Relaxed structures: Ni2CuSb

The outermost plane of Cu on both faces of a (110) film of Ni2CuSb was replaced by Zn, Ag or Au. The film has 20 atoms in its cell. They relaxed, at the in-plane lattice that an earlier step gave it.

A (110) film of Ni2CuSb, about 10 Å thick, relaxed in PBEsol:
20
Lattice="4.1728 0 0 0 5.9012 0 0 0 21.3455" pbc="T T F"
Sb 2.086 0 6.232
Cu 2.086 2.951 6.566
Ni 0 1.361 6.704
Ni 0 4.54 6.704
Ni 2.086 1.376 8.516
Ni 2.086 4.525 8.516
Sb 0 2.951 8.574
Cu 0 0 8.723
Sb 2.086 0 10.673
Ni 0 1.54 10.673
Cu 2.086 2.951 10.673
Ni 0 4.361 10.673
Cu 0 0 12.622
Ni 2.086 1.376 12.83
Sb 0 2.951 12.771
Ni 2.086 4.525 12.83
Ni 0 1.361 14.642
Ni 0 4.54 14.642
Cu 2.086 2.951 14.779
Sb 2.086 0 15.113

A (110) film of Ni2CuSb, about 10 Å thick, relaxed in r2SCAN:
20
Lattice="4.1728 0 0 0 5.9012 0 0 0 21.3455" pbc="T T F"
Sb 2.086 0 6.185
Cu 2.086 2.951 6.537
Ni 0 1.358 6.686
Ni 0 4.543 6.686
Ni 2.086 1.374 8.49
Ni 2.086 4.527 8.49
Sb 0 2.951 8.563
Cu 0 0 8.713
Sb 2.086 0 10.673
Ni 0 1.538 10.673
Cu 2.086 2.951 10.673
Ni 0 4.363 10.673
Cu 0 0 12.632
Sb 0 2.951 12.782
Ni 2.086 1.374 12.855
Ni 2.086 4.527 12.855
Ni 0 1.358 14.66
Ni 0 4.543 14.66
Cu 2.086 2.951 14.808
Sb 2.086 0 15.16

A (110) film of Ni2CuSb, about 10 Å thick, with Zn for the outermost Cu, relaxed in PBEsol:
20
Lattice="4.1728 0 0 0 5.9012 0 0 0 21.8816" pbc="T T F"
Sb 2.086 0 6.504
Zn 2.086 2.951 6.616
Ni 0 1.476 6.931
Ni 0 4.426 6.931
Ni 2.086 1.404 8.763
Ni 2.086 4.498 8.763
Cu 0 0 8.895
Sb 0 2.951 8.917
Sb 2.086 0 10.941
Ni 0 1.451 10.941
Cu 2.086 2.951 10.941
Ni 0 4.45 10.941
Cu 0 0 12.986
Sb 0 2.951 12.965
Ni 2.086 1.404 13.119
Ni 2.086 4.498 13.119
Ni 0 1.476 14.95
Ni 0 4.426 14.95
Zn 2.086 2.951 15.265
Sb 2.086 0 15.377

A (110) film of Ni2CuSb, about 10 Å thick, with Zn for the outermost Cu, relaxed in r2SCAN:
20
Lattice="4.1728 0 0 0 5.9012 0 0 0 21.8816" pbc="T T F"
Sb 2.086 0 6.429
Zn 2.086 2.951 6.604
Ni 0 1.459 6.922
Ni 0 4.442 6.922
Ni 2.086 1.392 8.725
Ni 2.086 4.509 8.725
Cu 0 0 8.901
Sb 0 2.951 8.9
Sb 2.086 0 10.941
Ni 0 1.465 10.941
Cu 2.086 2.951 10.941
Ni 0 4.437 10.941
Cu 0 0 12.981
Sb 0 2.951 12.981
Ni 2.086 1.392 13.156
Ni 2.086 4.509 13.156
Ni 0 1.459 14.96
Ni 0 4.442 14.96
Zn 2.086 2.951 15.278
Sb 2.086 0 15.452

A (110) film of Ni2CuSb, about 10 Å thick, with Ag for the outermost Cu, relaxed in PBEsol:
20
Lattice="4.1728 0 0 0 5.9012 0 0 0 21.8816" pbc="T T F"
Sb 2.086 0 6.447
Ag 2.086 2.951 6.487
Ni 0 1.299 6.999
Ni 0 4.602 6.999
Ni 2.086 1.383 8.761
Sb 0 2.951 8.836
Ni 2.086 4.518 8.761
Cu 0 0 9.031
Sb 2.086 0 10.941
Ni 0 1.554 10.941
Cu 2.086 2.951 10.941
Ni 0 4.347 10.941
Cu 0 0 12.851
Sb 0 2.951 13.046
Ni 2.086 1.383 13.12
Ni 2.086 4.518 13.12
Ni 0 1.299 14.883
Ni 0 4.602 14.883
Sb 2.086 0 15.434
Ag 2.086 2.951 15.394

A (110) film of Ni2CuSb, about 10 Å thick, with Ag for the outermost Cu, relaxed in r2SCAN:
20
Lattice="4.1728 0 0 0 5.9012 0 0 0 21.8816" pbc="T T F"
Sb 2.086 0 6.384
Ag 2.086 2.951 6.405
Ni 0 1.291 6.987
Ni 0 4.61 6.987
Ni 2.086 1.381 8.723
Ni 2.086 4.521 8.723
Sb 0 2.951 8.828
Cu 0 0 9.025
Sb 2.086 0 10.941
Ni 0 1.551 10.941
Cu 2.086 2.951 10.941
Ni 0 4.35 10.941
Cu 0 0 12.857
Sb 0 2.951 13.054
Ni 2.086 1.381 13.159
Ni 2.086 4.521 13.159
Ni 0 1.291 14.895
Ni 0 4.61 14.895
Sb 2.086 0 15.497
Ag 2.086 2.951 15.477

A (110) film of Ni2CuSb, about 10 Å thick, with Au for the outermost Cu, relaxed in PBEsol:
20
Lattice="4.1728 0 0 0 5.9012 0 0 0 21.8816" pbc="T T F"
Sb 2.086 0 6.441
Au 2.086 2.951 6.538
Ni 0 1.354 6.959
Ni 0 4.547 6.959
Ni 2.086 1.379 8.777
Ni 2.086 4.522 8.777
Sb 0 2.951 8.873
Cu 0 0 8.968
Sb 2.086 0 10.941
Ni 0 1.505 10.941
Cu 2.086 2.951 10.941
Ni 0 4.396 10.941
Cu 0 0 12.914
Sb 0 2.951 13.009
Ni 2.086 1.379 13.104
Ni 2.086 4.522 13.104
Ni 0 1.354 14.923
Ni 0 4.547 14.923
Au 2.086 2.951 15.344
Sb 2.086 0 15.441

A (110) film of Ni2CuSb, about 10 Å thick, with Au for the outermost Cu, relaxed in r2SCAN:
20
Lattice="4.1728 0 0 0 5.9012 0 0 0 21.8816" pbc="T T F"
Sb 2.086 0 6.387
Au 2.086 2.951 6.472
Ni 0 1.353 6.939
Ni 0 4.549 6.939
Ni 2.086 1.378 8.747
Ni 2.086 4.523 8.747
Sb 0 2.951 8.867
Cu 0 0 8.955
Sb 2.086 0 10.941
Ni 0 1.5 10.941
Cu 2.086 2.951 10.941
Ni 0 4.402 10.941
Cu 0 0 12.927
Sb 0 2.951 13.014
Ni 2.086 1.378 13.135
Ni 2.086 4.523 13.135
Ni 0 1.353 14.942
Ni 0 4.549 14.942
Au 2.086 2.951 15.41
Sb 2.086 0 15.495
